Relaxed structures: CaYPt2

One point defect at a time was put into CaYPt2: Ca vacancy; Pt-on-Y antisite; Y-on-Pt antisite. The perfect cell has 32 atoms. Its lattice was held, and the atoms relaxed.

CaYPt2 (P4/mmm), relaxed in r2SCAN:
{"group": "P4/mmm", "cell": {"a": 3.488, "c": 6.945}, "sites": [["Ca", "1a", 0, 0, 0], ["Pt", "2h", 0.5, 0.5, 0.2671], ["Y", "1b", 0, 0, 0.5]]}

CaYPt2 (P4/mmm), relaxed in PBEsol:
{"group": "P4/mmm", "cell": {"a": 3.457, "c": 6.874}, "sites": [["Ca", "1a", 0, 0, 0], ["Pt", "2h", 0.5, 0.5, 0.267], ["Y", "1b", 0, 0, 0.5]]}

A neutral Ca vacancy in CaYPt2 (P4/mmm), 32-atom cell, relaxed in r2SCAN:
{"group": "I4/mmm", "cell": {"a": 9.864, "c": 13.891}, "sites": [["Ca", "2b", 0, 0, 0.5], ["Ca", "4c", 0, 0.5, 0], ["Ca", "8h", 0.236, 0.236, 0], ["Pt", "16n", 0, 0.2429, 0.3671], ["Pt", "16n", 0, 0.2607, 0.1369], ["Y", "4d", 0, 0.5, 0.25], ["Y", "4e", 0, 0, 0.2358], ["Y", "8f", 0.25, 0.25, 0.25]]}

A neutral Ca vacancy in CaYPt2 (P4/mmm), 32-atom cell, relaxed in PBEsol:
{"group": "I4/mmm", "cell": {"a": 9.778, "c": 13.748}, "sites": [["Ca", "2b", 0, 0, 0.5], ["Ca", "4c", 0, 0.5, 0], ["Ca", "8h", 0.2372, 0.2372, 0], ["Pt", "16n", 0, 0.2431, 0.3671], ["Pt", "16n", 0, 0.2601, 0.1366], ["Y", "4d", 0, 0.5, 0.25], ["Y", "4e", 0, 0, 0.2362], ["Y", "8f", 0.25, 0.25, 0.25]]}

A neutral Pt-on-Y antisite in CaYPt2 (P4/mmm), 32-atom cell, relaxed in r2SCAN:
{"group": "I4/mmm", "cell": {"a": 9.864, "c": 13.891}, "sites": [["Ca", "4d", 0, 0.5, 0.25], ["Ca", "4e", 0, 0, 0.2615], ["Ca", "8f", 0.25, 0.25, 0.25], ["Pt", "2b", 0, 0, 0.5], ["Pt", "16n", 0, 0.248, 0.1147], ["Pt", "16n", 0, 0.2494, 0.3843], ["Y", "2a", 0, 0, 0], ["Y", "4c", 0, 0.5, 0], ["Y", "8h", 0.241, 0.241, 0.5]]}

A neutral Pt-on-Y antisite in CaYPt2 (P4/mmm), 32-atom cell, relaxed in PBEsol:
{"group": "I4/mmm", "cell": {"a": 9.778, "c": 13.748}, "sites": [["Ca", "4d", 0, 0.5, 0.25], ["Ca", "4e", 0, 0, 0.2601], ["Ca", "8f", 0.25, 0.25, 0.25], ["Pt", "2b", 0, 0, 0.5], ["Pt", "16n", 0, 0.2478, 0.3849], ["Pt", "16n", 0, 0.2486, 0.115], ["Y", "2a", 0, 0, 0], ["Y", "4c", 0, 0.5, 0], ["Y", "8h", 0.2422, 0.2422, 0.5]]}

A neutral Y-on-Pt antisite in CaYPt2 (P4/mmm), 32-atom cell, relaxed in r2SCAN:
{"group": "I4mm", "cell": {"a": 9.864, "c": 13.891}, "sites": [["Ca", "8d", 0, 0.2454, 0.7468], ["Ca", "8d", 0, 0.2779, 0.257], ["Pt", "2a", 0, 0, 0.3602], ["Pt", "2a", 0, 0, 0.6151], ["Pt", "2a", 0, 0, 0.889], ["Pt", "4b", 0, 0.5, 0.1101], ["Pt", "4b", 0, 0.5, 0.3882], ["Pt", "8c", 0.2298, 0.2298, 0.1183], ["Pt", "8c", 0.2464, 0.2464, 0.3825], ["Y", "2a", 0, 0, 0.1492], ["Y", "8d", 0, 0.2463, 0.5005], ["Y", "8d", 0, 0.2548, 0.9925]]}

A neutral Y-on-Pt antisite in CaYPt2 (P4/mmm), 32-atom cell, relaxed in PBEsol:
{"group": "I4mm", "cell": {"a": 9.778, "c": 13.748}, "sites": [["Ca", "8d", 0, 0.2459, 0.747], ["Ca", "8d", 0, 0.2775, 0.2566], ["Pt", "2a", 0, 0, 0.3617], ["Pt", "2a", 0, 0, 0.6157], ["Pt", "2a", 0, 0, 0.8878], ["Pt", "4b", 0, 0.5, 0.1102], ["Pt", "4b", 0, 0.5, 0.3885], ["Pt", "8c", 0.2326, 0.2326, 0.1177], ["Pt", "8c", 0.2466, 0.2466, 0.3824], ["Y", "2a", 0, 0, 0.1491], ["Y", "8d", 0, 0.2463, 0.5005], ["Y", "8d", 0, 0.2543, 0.9928]]}
